Relaxed structures: InGa2N3

The amount of C in strained InGa2N3 was varied, by putting it in place of one N atom (next to 4 Ga) in cells of 30 and 12 atoms. In each cell the atoms and the lattice normal to the strained plane relaxed.

InGa2N3 (I-4m2), under +2% of biaxial strain in the (001) plane (on the ordered crystal's own axes), relaxed in r2SCAN (GPAW):
{"group": "I-4m2", "cell": {"a": 3.348, "c": 13.915}, "sites": [["Ga", "4e", 0, 0, 0.3273], ["In", "2a", 0, 0, 0], ["N", "2d", 0, 0.5, 0.75], ["N", "4f", 0, 0.5, 0.0956]]}

C substituting for N (next to 4 Ga) in InGa2N3 (I-4m2), under +2% of biaxial strain in the (001) plane (on the ordered crystal's own axes), 6.67% C, spin-polarized, relaxed in PBEsol (VASP):
{"group": "I-4", "cell": {"a": 7.487, "c": 13.785}, "sites": [["C", "2d", 0, 0.5, 0.75], ["Ga", "4e", 0, 0, 0.3273], ["Ga", "8g", 0.1011, 0.3013, 0.1729], ["Ga", "8g", 0.1017, 0.2966, 0.825], ["In", "2a", 0, 0, 0], ["In", "8g", 0.0989, 0.301, 0.5013], ["N", "4f", 0, 0.5, 0.0964], ["N", "8g", 0.0959, 0.7988, 0.2502], ["N", "8g", 0.1004, 0.8013, 0.9032], ["N", "8g", 0.1022, 0.8015, 0.5964]]}

C substituting for N (next to 4 Ga) in InGa2N3 (I-4m2), under +2% of biaxial strain in the (001) plane (on the ordered crystal's own axes), 16.7% C, relaxed in PBEsol (VASP):
{"group": "C222", "cell": {"a": 4.735, "b": 13.91, "c": 4.735}, "sites": [["C", "2d", 0, 0, 0.5], ["Ga", "8l", 0.2495, 0.4238, 0.2489], ["In", "4k", 0.25, 0.25, 0.7488], ["N", "2b", 0, 0.5, 0], ["N", "4g", 0, 0.1548, 0], ["N", "4h", 0, 0.3459, 0.5]]}

C substituting for N (next to 4 Ga) in InGa2N3 (I-4m2), under +2% of biaxial strain in the (001) plane (on the ordered crystal's own axes), 16.7% C, relaxed in r2SCAN (GPAW):
{"group": "C222", "cell": {"a": 4.735, "b": 14.119, "c": 4.735}, "sites": [["C", "2d", 0, 0, 0.5], ["Ga", "8l", 0.2492, 0.423, 0.2487], ["In", "4k", 0.25, 0.25, 0.7489], ["N", "2b", 0, 0.5, 0], ["N", "4g", 0, 0.1564, 0], ["N", "4h", 0, 0.3443, 0.5]]}
